Relaxed structures: Bi3Se4

In Bi3Se4, every Bi atom was replaced by P, Y, Mo or La. Each began in the structure of Bi3Se4, and the atoms and the lattice relaxed within its symmetry.

Bi3Se4 (R-3m), relaxed in r2SCAN+rVV10:
{"group": "R-3m", "cell": {"a": 4.325, "c": 37.717}, "sites": [["Bi", "3a", 0, 0, 0], ["Bi", "6c", 0, 0, 0.428], ["Se", "6c", 0, 0, 0.1312], ["Se", "6c", 0, 0, 0.2905]]}

Bi3Se4 (R-3m), relaxed in rVV10:
{"group": "R-3m", "cell": {"a": 4.395, "c": 37.975}, "sites": [["Bi", "3a", 0, 0, 0], ["Bi", "6c", 0, 0, 0.4298], ["Se", "6c", 0, 0, 0.134], ["Se", "6c", 0, 0, 0.2896]]}

P3Se4 (R-3m), unstable to distortion according to a learned potential, relaxed in rVV10:
{"group": "R-3m", "cell": {"a": 3.823, "c": 35.973}, "sites": [["P", "3a", 0, 0, 0], ["P", "6c", 0, 0, 0.4247], ["Se", "6c", 0, 0, 0.128], ["Se", "6c", 0, 0, 0.2909]]}

Y3Se4 (R-3m), relaxed in rVV10:
{"group": "R-3m", "cell": {"a": 4.129, "c": 39.123}, "sites": [["Se", "6c", 0, 0, 0.1276], ["Se", "6c", 0, 0, 0.29], ["Y", "3a", 0, 0, 0], ["Y", "6c", 0, 0, 0.4247]]}

Mo3Se4 (R-3m), spin-polarized, not the ground state, unstable to distortion according to a learned potential, relaxed in r2SCAN+rVV10:
{"group": "R-3m", "cell": {"a": 3.729, "c": 36.955}, "sites": [["Mo", "3a", 0, 0, 0], ["Mo", "6c", 0, 0, 0.4232], ["Se", "6c", 0, 0, 0.1263], ["Se", "6c", 0, 0, 0.2921]]}

Mo3Se4 (R-3m), spin-polarized, not the ground state, unstable to distortion according to a learned potential, relaxed in rVV10:
{"group": "R-3m", "cell": {"a": 3.77, "c": 37.54}, "sites": [["Mo", "3a", 0, 0, 0], ["Mo", "6c", 0, 0, 0.4247], ["Se", "6c", 0, 0, 0.1276], ["Se", "6c", 0, 0, 0.2916]]}

La3Se4 (R-3m), relaxed in r2SCAN+rVV10:
{"group": "R-3m", "cell": {"a": 4.385, "c": 39.678}, "sites": [["La", "3a", 0, 0, 0], ["La", "6c", 0, 0, 0.4259], ["Se", "6c", 0, 0, 0.1272], ["Se", "6c", 0, 0, 0.2895]]}

La3Se4 (R-3m), relaxed in rVV10:
{"group": "R-3m", "cell": {"a": 4.424, "c": 39.789}, "sites": [["La", "3a", 0, 0, 0], ["La", "6c", 0, 0, 0.4268], ["Se", "6c", 0, 0, 0.1286], ["Se", "6c", 0, 0, 0.2891]]}

Mo3Se4 (R-3m), held on the lattice of Bi3Se4, relaxed in r2SCAN+rVV10:
{"group": "R-3m", "cell": {"a": 4.324, "c": 37.726}, "sites": [["Mo", "3a", 0, 0, 0], ["Mo", "6c", 0, 0, 0.377], ["Se", "6c", 0, 0, 0.0724], ["Se", "6c", 0, 0, 0.3095]]}

Mo3Se4 (R-3m), held on the lattice of Bi3Se4, relaxed in rVV10:
{"group": "R-3m", "cell": {"a": 4.395, "c": 37.975}, "sites": [["Mo", "3a", 0, 0, 0], ["Mo", "6c", 0, 0, 0.3775], ["Se", "6c", 0, 0, 0.073], ["Se", "6c", 0, 0, 0.3091]]}
